Computed properties of IrRhCo2 (I-4m2)

The starting structure is a calculated one from the Alexandria database (agm003185854).

Structure relaxed by r2SCAN in our DFT code. Also run on that structure: the hybrid HSE06 (our DFT code). Relaxed separately: PBEsol (our DFT code).

Computing times, on virtual CPUs of a shared AMD EPYC server
Method | k-points | One run
r2SCAN (our DFT code) | 15×15×15 | 2.1 min on 2 CPUs
r2SCAN (VASP) | 15×15×15 | not given
PBEsol (our DFT code) | 15×15×15 | 2.3 min on 1 CPU
MGGAC (VASP) | 15×15×15 | not given
r2SCAN (our DFT code, second run) | 15×15×15 | 2.4 min on 1 CPU
HSE06 (our DFT code) | 14×14×14 | 3.3 min on 16 CPUs
HSEsol (our DFT code) | 14×14×14 | 3.4 min on 16 CPUs
PBEsol+DMFT (w2dynamics) | 10×10×10 | not given
One run is the wall time to compute the 4-atom cell from scratch, at fixed geometry with those k-points, plus any analysis of its bands, orbitals and charges, which differs between methods. DMFT's k-points and times are for primitive cells, which can have fewer atoms, and one run covers its bands and all the iterations of its loop.

r2SCAN tends to overstate a metal's moments. HSE06 tends to make a metal's bands too wide and its moments too large, so a GGA is often nearer to measurement. The density of states is a broadened average over interpolated bands, and can be 20% or more from the value at the Fermi level itself. Bulk IrRhCo2 was computed with parallel spins. At its relaxed geometry under PBEsol, one antiparallel start ends within 15 meV per magnetic atom, so the true order is left open. That test may not hold for r2SCAN, which finds much larger moments.

The crystal is tetragonal (I-4m2). Its primitive cell in JSON:
{"lattice_angstrom": [[-1.8463, 1.8463, 3.6923], [1.8463, -1.8463, 3.6923], [1.8463, 1.8463, -3.6923]], "species": ["Co", "Co", "Rh", "Ir"], "fractional": [[0.0, 0.0, 0.0], [0.25, 0.75, 0.5], [0.5, 0.5, 0.0], [0.75, 0.25, 0.5]]}

Formation energy (eV/atom): r2SCAN gives 0.049, PBEsol gives 0.037
Spin moment per atom (μB): r2SCAN gives 1.06, HSE06 gives 1.22, PBEsol gives 0.51
Volume per atom (Å³): r2SCAN gives 12.59, PBEsol gives 12.03
Bulk modulus (GPa): PBEsol gives 276
Density of states at E_F (states/eV per atom): r2SCAN gives 1.14, HSE06 gives 0.64, PBEsol gives 1.34
Shear modulus (GPa): PBEsol gives 163

It has no band gap in r2SCAN, and the states at the Fermi level are mainly Co d, Ir d and Rh d. It has none in HSE06 or HSEsol either. The machine-learned potential PET-OMat-S disagrees on the bulk modulus, giving 139 GPa. Dynamical mean-field theory (PBEsol+DMFT in w2dynamics; U = 7.3 eV and J = 0.88 eV on Co d; U = 4.5 eV and J = 0.67 eV on Rh d) describes the paramagnet at 600 K. Such results depend on U and J. The paramagnet is a Fermi liquid. It has a mass enhancement of 1.8 and no large unscreened d moment.

At 0 K, PBEsol finds no imaginary vibration at the zone centre. In r2SCAN it is unstable against its elements.